Relaxed structures: LiNbO3

In LiNbO3, one Li atom in 8 was replaced by Ta or Ir. All runs used one cell of 40 atoms, in which the atoms and the lattice relaxed.

LiNbO3 (R-3), relaxed in r2SCAN (VASP):
{"group": "R-3", "cell": {"a": 5.204, "c": 14.169}, "sites": [["Li", "6c", 0, 0, 0.1429], ["Nb", "6c", 0, 0, 0.3563], ["O", "18f", 0.0162, 0.6388, 0.922]]}

Ta substituting for Li in LiNbO3 (R-3), 1 in 8, relaxed in r2SCAN (VASP):
40
Lattice="-5.082 -3.0522 4.7513 5.1933 -3.0208 4.8938 0.0828 6.0315 4.7964" pbc="T T T"
Li 0.052 0.036 1.974
O 0.98 -1.309 3.674
O -1.547 -0.138 3.71
O 0.768 1.449 3.706
Nb -2.403 -1.745 4.597
Nb 0.317 3.075 4.64
Nb 2.533 -1.444 4.683
Nb -0.058 0.093 4.99
O -3.231 -2.997 5.782
O -3.425 -0.224 5.782
O 1.976 -3 5.858
O -0.911 -1.444 5.863
O 1.67 -0.218 5.941
O -0.638 1.578 5.909
O -0.724 4.359 5.917
O 4.19 -1.292 6.028
O 1.743 2.945 6.083
Li -2.437 1.291 6.768
Li 0.142 -2.794 6.883
Li 2.465 1.331 6.953
Li -2.463 -1.665 7.56
Li 0.246 3.019 7.571
Li 2.777 -1.485 7.808
O -1.705 0.055 8.186
O -4.108 1.599 8.208
O -1.601 2.898 8.439
O 0.971 -4.53 8.463
O -1.448 -3.222 8.526
O 0.671 -1.628 8.533
O 3.547 0.278 8.583
O 1.076 1.426 8.581
O 3.619 2.985 8.586
Nb -0.065 0.107 9.253
Nb -2.485 1.25 9.682
Nb 0.103 -2.948 9.937
Nb 2.787 1.366 9.952
O -0.558 -1.371 10.843
O 1.716 0.079 10.875
O -0.705 1.225 10.941
Ta 0.152 0.092 12.295

Ta substituting for Li in LiNbO3 (R-3), 1 in 8, relaxed in PBEsol (VASP):
40
Lattice="-5.0923 -3.0417 4.7265 5.1789 -3.0035 4.846 0.0764 6.0234 4.7724" pbc="T T T"
Li 0.055 0.02 1.966
O 0.97 -1.302 3.646
O -1.541 -0.14 3.668
O 0.761 1.44 3.669
Nb -2.425 -1.696 4.534
Nb 2.554 -1.467 4.616
Nb 0.285 3.045 4.603
Nb -0.032 0.065 4.97
O -3.27 -2.979 5.718
O 1.965 -2.981 5.832
O -0.939 -1.431 5.832
O -3.428 -0.222 5.753
O 1.676 -0.231 5.901
O -0.632 1.566 5.866
O -0.72 4.328 5.903
O 4.179 -1.292 5.974
O 1.713 2.955 6.035
Li -2.405 1.319 6.73
Li 0.165 -2.72 6.842
Li 2.458 1.353 6.89
Li -2.471 -1.616 7.496
Li 0.211 3.027 7.524
Li 2.789 -1.469 7.694
O -1.71 0.1 8.193
O -4.177 1.581 8.199
O 0.947 -4.464 8.372
O -1.647 2.904 8.379
O -1.467 -3.2 8.458
O 0.632 -1.59 8.465
O 3.53 0.272 8.524
O 3.602 2.976 8.544
O 1.05 1.434 8.562
Nb -0.058 0.105 9.258
Nb -2.533 1.304 9.639
Nb 0.08 -2.948 9.851
Nb 2.791 1.399 9.872
O -0.573 -1.39 10.784
O 1.72 0.098 10.823
O -0.891 1.208 10.895
Ta 0.152 0.117 12.152

Ir substituting for Li in LiNbO3 (R-3), 1 in 8, relaxed in r2SCAN (VASP):
{"group": "R3", "cell": {"a": 10.405, "c": 14.183}, "sites": [["Ir", "3a", 0, 0, 0.8415], ["Li", "3a", 0, 0, 0.1432], ["Li", "9b", 0.0023, 0.505, 0.8575], ["Li", "9b", 0.0107, 0.5044, 0.1381], ["Nb", "3a", 0, 0, 0.3562], ["Nb", "3a", 0, 0, 0.643], ["Nb", "9b", 0.1619, 0.3353, 0.9801], ["Nb", "9b", 0.1673, 0.8278, 0.6865], ["O", "9b", 0.0063, 0.3213, 0.0792], ["O", "9b", 0.0095, 0.8485, 0.7468], ["O", "9b", 0.0096, 0.8229, 0.0792], ["O", "9b", 0.016, 0.6698, 0.5931], ["O", "9b", 0.0253, 0.1762, 0.5878], ["O", "9b", 0.1578, 0.0103, 0.2563], ["O", "9b", 0.1662, 0.4912, 0.5883], ["O", "9b", 0.1746, 0.1513, 0.4125]]}

Ir substituting for Li in LiNbO3 (R-3), 1 in 8, relaxed in PBEsol (VASP):
{"group": "R3", "cell": {"a": 10.374, "c": 14.141}, "sites": [["Ir", "3a", 0, 0, 0.8412], ["Li", "3a", 0, 0, 0.1423], ["Li", "9b", 0.0031, 0.5048, 0.8582], ["Li", "9b", 0.0119, 0.505, 0.1383], ["Nb", "3a", 0, 0, 0.3549], ["Nb", "3a", 0, 0, 0.6455], ["Nb", "9b", 0.1616, 0.3347, 0.9808], ["Nb", "9b", 0.1676, 0.8279, 0.6852], ["O", "9b", 0.0066, 0.3214, 0.079], ["O", "9b", 0.0101, 0.8233, 0.0789], ["O", "9b", 0.0111, 0.849, 0.7482], ["O", "9b", 0.0163, 0.6704, 0.5929], ["O", "9b", 0.0258, 0.1762, 0.588], ["O", "9b", 0.1578, 0.0106, 0.2559], ["O", "9b", 0.1683, 0.4935, 0.5878], ["O", "9b", 0.175, 0.1513, 0.4121]]}
